Relaxed structures: MgZnS2

The crystal structure of MgZnS2 was changed from R3m to I-42d or P-4m2. The composition was held, and the atoms and the lattice relaxed within each structure's symmetry.

MgZnS2 (R3m), relaxed in r2SCAN (VASP):
{"group": "R3m", "cell": {"a": 3.9, "c": 19.166}, "sites": [["Mg", "3a", 0, 0, 0.0001], ["S", "3a", 0, 0, 0.1279], ["S", "3a", 0, 0, 0.6222], ["Zn", "3a", 0, 0, 0.5005]]}

MgZnS2 (R3m), relaxed in LDA (GPAW):
{"group": "R3m", "cell": {"a": 3.836, "c": 18.921}, "sites": [["Mg", "3a", 0, 0, 0.9995], ["S", "3a", 0, 0, 0.3788], ["S", "3a", 0, 0, 0.8713], ["Zn", "3a", 0, 0, 0.4998]]}

MgZnS2 (R3m), relaxed in OFR2 (VASP):
{"group": "R3m", "cell": {"a": 3.882, "c": 19.082}, "sites": [["Mg", "3a", 0, 0, 0.9998], ["S", "3a", 0, 0, 0.3779], ["S", "3a", 0, 0, 0.872], ["Zn", "3a", 0, 0, 0.4996]]}

MgZnS2 (I-42d), relaxed in LDA (GPAW):
{"group": "I-42d", "cell": {"a": 5.457, "c": 10.806}, "sites": [["Mg", "4a", 0, 0, 0], ["S", "8d", 0.2315, 0.75, 0.625], ["Zn", "4b", 0, 0, 0.5]]}

MgZnS2 (I-42d), relaxed in OFR2 (VASP):
{"group": "I-42d", "cell": {"a": 5.507, "c": 10.95}, "sites": [["Mg", "4a", 0, 0, 0], ["S", "8d", 0.2351, 0.75, 0.625], ["Zn", "4b", 0, 0, 0.5]]}

MgZnS2 (P-4m2), relaxed in r2SCAN (VASP):
{"group": "P-4m2", "cell": {"a": 3.896, "c": 5.541}, "sites": [["Mg", "1a", 0, 0, 0], ["S", "2g", 0, 0.5, 0.2621], ["Zn", "1c", 0.5, 0.5, 0.5]]}

MgZnS2 (P-4m2), relaxed in LDA (GPAW):
{"group": "P-4m2", "cell": {"a": 3.832, "c": 5.477}, "sites": [["Mg", "1a", 0, 0, 0], ["S", "2g", 0, 0.5, 0.2654], ["Zn", "1c", 0.5, 0.5, 0.5]]}

MgZnS2 (P-4m2), relaxed in OFR2 (VASP):
{"group": "P-4m2", "cell": {"a": 3.879, "c": 5.517}, "sites": [["Mg", "1a", 0, 0, 0], ["S", "2g", 0, 0.5, 0.2623], ["Zn", "1c", 0.5, 0.5, 0.5]]}
